Computed properties of Y2AgF8 (C2/m)

This crystal was modelled from La2AgF8 (C2/m) by replacing La by Y.

How was it computed?
The geometry is from r2SCAN (our DFT code, 500 eV cutoff) under symmetry constraints. Values from the hybrid HSE06 (our DFT code), PBEsol (our DFT code) and the machine-learned potential PET-MAD-S 1.6 follow a separate relaxation.

Computing times, on virtual CPUs of a shared AMD EPYC server
Method | k-points | One run
r2SCAN (our DFT code) | 5×5×7 | 49 s on 1 CPU
PBEsol (our DFT code) | 5×5×7 | 42 s on 1 CPU
r2SCAN+rVV10 (VASP) | 5×5×7 | not given
mBEEF (VASP) | 5×5×7 | not given
HSE12 (our DFT code) | 5×5×7 | 49 s on 4 CPUs
HSE06 (our DFT code) | 5×5×7 | 46 s on 4 CPUs
PET-MAD-S 1.6 | n/a | under 1 s on 1 CPU
One run is the wall time to compute the 11-atom cell from scratch, at fixed geometry with those k-points, plus any analysis of its bands, orbitals and charges, which differs between methods.

HSE06 tends to make a metal's bands too wide and its moments too large, so a GGA is often nearer to measurement. The density of states is a broadened average over interpolated bands, and can be 20% or more from the value at the Fermi level itself.

Where are the atoms?
data_Y2AgF8
_symmetry_space_group_name_H-M 'C2/m'
_symmetry_Int_Tables_number 12
_cell_length_a 7.183
_cell_length_b 10.871
_cell_length_c 4.166
_cell_angle_alpha 90
_cell_angle_beta 101.22
_cell_angle_gamma 90
loop_
_atom_site_label
_atom_site_fract_x
_atom_site_fract_y
_atom_site_fract_z
F1 0 0.2703 0.5
F2 0.6201 0 0.2679
F3 0.1871 0.1484 0.0632
Ag1 0 0 0
Y1 0 0.3325 0

What does the calculation predict?
Property | r2SCAN | HSE06 | PBEsol | PET-MAD-S 1.6
Formation energy (eV/atom) | −3.531 | −3.367 | −3.249 | −3.550
Volume per atom (Å³) | 14.50 | 14.82 | 14.49 | 14.54
Bulk modulus (GPa) | n/a | n/a | 56 | 57
Density of states within 0.4 eV of E_F (states/eV per atom) | 0.23 | 0.22 | 0.23 | n/a
Shear modulus (GPa) | n/a | n/a | 28 | 27
Debye temperature from elasticity (K) | n/a | n/a | 338 | 331
Highest phonon at Γ (cm⁻¹) | 491 | 483 | 480 | 485

It has no band gap in r2SCAN, and the states at the Fermi level are mainly Ag d and F p. It has none in HSE12 or HSE06 either.

What is known of its stability?
At 0 K, r2SCAN finds no imaginary vibration at the zone centre.